Rb2NiPbO4 (P2/m)

This crystal was built from Na2NiPbO4 (P2/m) by replacing Na by Rb.

Method
r2SCAN: meta-GGA DFT, gave the structure
HSE06: hybrid DFT, relaxed for itself
PBEsol: plane-wave DFT, relaxed for itself

Computing times, on virtual CPUs of a shared Intel Xeon server
Method | k-points | One run
r2SCAN | 7×12×7 | 4.1 min on 2 CPUs
PBEsol | 7×12×7 | 2.1 min on 4 CPUs
HSE06 | 7×11×7 | 2.6 min on 12 CPUs
PBEsol+DMFT (w2dynamics) | 10×6×6 | not given
One run is the wall time to compute the 8-atom cell from scratch, at fixed geometry with those k-points, plus any analysis of its bands, orbitals and charges, which differs between methods. DMFT's k-points and times are for primitive cells, which can have fewer atoms, and one run covers its bands and all the iterations of its loop.

Spin-orbit coupling is left out of the properties listed below, though the crystal holds Pb. Bulk Rb2NiPbO4 was computed with parallel spins. At its relaxed geometry under PBEsol, the lower of two antiparallel starts ends within 15 meV per magnetic atom, so the true order is left open.

Structure
The crystal is monoclinic (P2/m). Its primitive cell in JSON:
{"lattice_angstrom": [[5.6295, 0.0, -0.004], [0.0, 3.3711, 0.0], [-1.8354, 0.0, 6.3261]], "species": ["O", "O", "O", "O", "Rb", "Rb", "Ni", "Pb"], "fractional": [[0.2385, 0.0, 0.6777], [0.7615, 0.0, 0.3223], [0.2778, 0.5, 0.3319], [0.7222, 0.5, 0.6681], [0.0, 0.0, 0.0], [0.5, 0.5, 0.0], [0.5, 0.0, 0.5], [0.0, 0.5, 0.5]]}

Properties
Band gap (eV): r2SCAN gives 1.08, HSE06 gives 2.47, PBEsol gives 0.23
Formation energy (eV/atom): r2SCAN gives −1.233, HSE06 gives −1.135, PBEsol gives −1.030
Spin moment per atom (μB): r2SCAN gives 0.25, HSE06 gives 0.25, PBEsol gives 0.25
Volume per atom (Å³): r2SCAN gives 15.00, HSE06 gives 14.99, PBEsol gives 14.78

In r2SCAN the valence edge is mainly O p and Ni d. Dynamical mean-field theory (PBEsol+DMFT in w2dynamics; U = 8.9 eV and J = 0.93 eV on Ni d; a static U of 8 eV on O p) describes the paramagnet at 600 K. Such results depend on U and J, and a gap is typically 0.6 eV off. The paramagnet is an insulator, whose states are 56% Ni d just below the gap and 1% just above. It has a gap of about 1.9 eV and unscreened d moments of up to 1.9 μB.

Stability
At 0 K, the machine-learned potential CHGNet 0.3.0 finds no imaginary vibration in a supercell of 16 atoms.